Relaxed structures: Rh2Ni3Al10

One point defect at a time was put into Rh2Ni3Al10: Al vacancy (next to 6 Al and 4 Ni); Ni-on-Al antisite (next to 6 Al and 4 Ni); Ni-on-Rh antisite. The perfect cell has 30 atoms. Its lattice was held, and the atoms relaxed.

Rh2Ni3Al10 (P4/mmm), relaxed in PBEsol:
{"group": "P4/mmm", "cell": {"a": 4.17, "c": 13.453}, "sites": [["Al", "2f", 0, 0.5, 0], ["Al", "4i", 0, 0.5, 0.2069], ["Al", "4i", 0, 0.5, 0.4027], ["Ni", "1d", 0.5, 0.5, 0.5], ["Ni", "2h", 0.5, 0.5, 0.3069], ["Rh", "2h", 0.5, 0.5, 0.1056]]}

A neutral Al vacancy (next to 6 Al and 4 Ni) in Rh2Ni3Al10 (P4/mmm), 30-atom cell, relaxed in PBEsol:
29
Lattice="-4.1695 4.1695 0 -4.1695 -4.1695 0 4.1695 0 13.4526" pbc="T T T"
Al -4.17 -2.085 0.017
Al -2.085 0 0.002
Al -4.17 2.085 0.017
Al -6.254 0 0.052
Rh -4.183 0 1.435
Rh 0.014 0 1.435
Al -4.17 -2.085 2.802
Al -2.085 0 2.767
Al -4.17 2.085 2.802
Al -6.254 0 3.047
Ni -4.084 0 4.13
Ni -0.085 0 4.13
Al -4.17 -2.085 5.413
Al -2.085 0 5.413
Al -4.17 2.085 5.413
Ni -4.081 0 6.725
Ni -0.089 0 6.725
Al 2.085 0 7.755
Al 0 -2.085 8.019
Al 0 2.085 8.019
Al -2.085 0 8.056
Ni -4.174 0 9.308
Ni 0.004 0 9.308
Al 2.085 0 10.587
Al 0 -2.085 10.669
Al -2.085 0 10.689
Al 0 2.085 10.669
Rh -4.178 0 12.035
Rh 0.008 0 12.035

A neutral Ni-on-Al antisite (next to 6 Al and 4 Ni) in Rh2Ni3Al10 (P4/mmm), 30-atom cell, relaxed in PBEsol:
30
Lattice="-4.1695 4.1695 0 -4.1695 -4.1695 0 4.1695 0 13.4526" pbc="T T T"
Al -4.17 -2.085 0.007
Al -6.254 0 0.046
Al -4.17 2.085 0.007
Rh -4.179 0 1.428
Rh 0.01 0 1.428
Al -4.17 -2.085 2.79
Al -2.085 0 2.779
Al -4.17 2.085 2.79
Al -6.254 0 2.975
Ni -4.105 0 4.129
Ni -0.065 0 4.129
Al -4.17 -2.085 5.413
Ni -6.254 0 5.418
Al -2.085 0 5.411
Al -4.17 2.085 5.413
Ni -4.103 0 6.721
Ni -0.066 0 6.721
Al 2.085 0 7.85
Al 0 -2.085 8.027
Al -2.085 0 8.041
Al 0 2.085 8.027
Ni -4.173 0 9.317
Ni 0.004 0 9.317
Al 2.085 0 10.608
Al 0 -2.085 10.67
Al -2.085 0 10.685
Al 0 2.085 10.67
Rh -4.174 0 12.034
Rh 0.004 0 12.034
Al 2.085 0 13.449

A neutral Ni-on-Rh antisite in Rh2Ni3Al10 (P4/mmm), 30-atom cell, relaxed in PBEsol:
{"group": "I4mm", "cell": {"a": 5.897, "c": 26.905}, "sites": [["Al", "8c", 0.2471, 0.2471, 0.3978], ["Al", "8c", 0.2485, 0.2485, 0.4988], ["Al", "8c", 0.2491, 0.2491, 0.2993], ["Al", "8c", 0.2497, 0.2497, 0.2013], ["Al", "8c", 0.2498, 0.2498, 0.6029], ["Ni", "2a", 0, 0, 0.1525], ["Ni", "2a", 0, 0, 0.2496], ["Ni", "2a", 0, 0, 0.349], ["Ni", "2a", 0, 0, 0.448], ["Ni", "2a", 0, 0, 0.6533], ["Ni", "2a", 0, 0, 0.7504], ["Ni", "2a", 0, 0, 0.8469], ["Rh", "2a", 0, 0, 0.0521], ["Rh", "2a", 0, 0, 0.551], ["Rh", "2a", 0, 0, 0.947]]}
